Computed properties of BaAl2SnO6 (R32)

This crystal was modelled from BaAl2ZrO6 (R32; itself made from LaAlO3 by substitution) by replacing Zr by Sn.

How was it computed?
The geometry is from PBE (GPAW, 800 eV cutoff) under symmetry constraints. Values from the machine-learned potential MACE-MPA-0+D3(BJ) follow a separate relaxation.

Computing times, on virtual CPUs of a shared server
Method | k-points | One run
PBE (GPAW) | 6×6×6 | 2.9 min on 2 CPUs
MACE-MPA-0+D3(BJ) | n/a | under 1 s on 1 CPU
One run is the wall time to compute the 10-atom cell from scratch, at fixed geometry with those k-points, plus any analysis of its bands, orbitals and charges, which differs between methods.

A machine-learned potential finds that this structure, once disturbed, distorts and gains at least 85 meV per atom.

Where are the atoms?
The crystal is trigonal (R32). Its primitive cell in POSCAR format:
BaAl2SnO6
1.0
2.7048 1.5616 4.5321
-2.7048 1.5616 4.5321
0 -3.1232 4.5321
O Al Sn Ba
6 2 1 1
Direct
0.6187 0 0.3813
0 0.3813 0.6187
0.3813 0.6187 0
0.9667 0.5 0.0333
0.0333 0.9667 0.5
0.5 0.0333 0.9667
0.7591 0.7591 0.7591
0.2409 0.2409 0.2409
0 0 0
0.5 0.5 0.5

Al has 6 O at 1.87 to 2.10 Å; Sn has 3 O at 2.06 Å.

What is known of its stability?
At 0 K, MACE-MPA-0+D3(BJ) finds it unstable, with imaginary vibration at the zone centre (down to 220i cm⁻¹).

What does the calculation predict?
Band gap (eV): PBE gives 0.36
Formation energy (eV/atom): PBE gives −2.264, MACE-MPA-0+D3(BJ) gives −2.538
Volume per atom (Å³): PBE gives 11.49, MACE-MPA-0+D3(BJ) gives 11.36

In PBE the gap is nearly direct; the valence edge is mainly O p; the conduction edge is mainly O p and Sn s.